Nb4NiSi (P4/mcc)

The starting structure is Materials Project mp-22396.

Method
VASP relaxed the atoms and the lattice in PBE, with PBE PAW potentials (Si, Ni_pv, Nb_pv), a 520 eV cutoff, Gaussian smearing of 0.1 eV and 4×4×5 k-points along the computed cell's own vectors. The spins are collinear and spin–orbit coupling is left out, so no moment has an orbital part. An atom's moment is the part within a sphere round it, so the atoms' moments needn't add up to the cell's.

Computing times, on virtual CPUs of a shared server
Method | k-points | Work | Runs | Total CPU time
PBE (VASP) | 4×4×5 | 1 cell of 12 atoms, relaxed | 6 | 5.1 h
A total includes any relaxation, mostly from another method's geometry, and further runs for band edges, spin states, other properties or references, whose cells and meshes can differ.

The PBE formation energy is against the pure elements, each relaxed by the same method, and has no fitted corrections. In a test on known compounds, such values lay typically 0.05 eV per atom from measured enthalpies, and over 0.18 in one case of ten. It doesn't show whether the crystal is stable against other compounds.

Results
Property | Method and value
Net spin moment of the 12-atom cell | PBE gives 0.00 μB
Formation energy | PBE gives −0.367 eV/atom
Volume | PBE gives 16.19 Å³ per atom

In PBE the state given has no atom with a moment of 0.1 μB or more, and no gap or one of under 0.1 eV. Its spins started with sizes of 1.5 μB on Ni. The crystal was first relaxed from a start with parallel spins, and two other patterns of signs were then tried at that geometry. Both ended with much the same moments as the first. An order that wasn't tried may lie lower. The relaxation kept the symmetry of the atoms and their starting spins. Any distortions of under 0.02 Å were then averaged out.

Structure
The crystal is tetragonal, P4/mcc (No. 124), with a = 6.251 Å, c = 4.972 Å. These and the sites are of the conventional cell, and the computed one has 12 atoms.

Element | Site | Position | Spin moment in PBE (μB)
Si | 2c | 1/2, 1/2, 1/4 | 0.00
Ni | 2a | 0, 0, 1/4 | 0.00
Nb | 8m | 0.1553, 0.3370, 0 | 0.00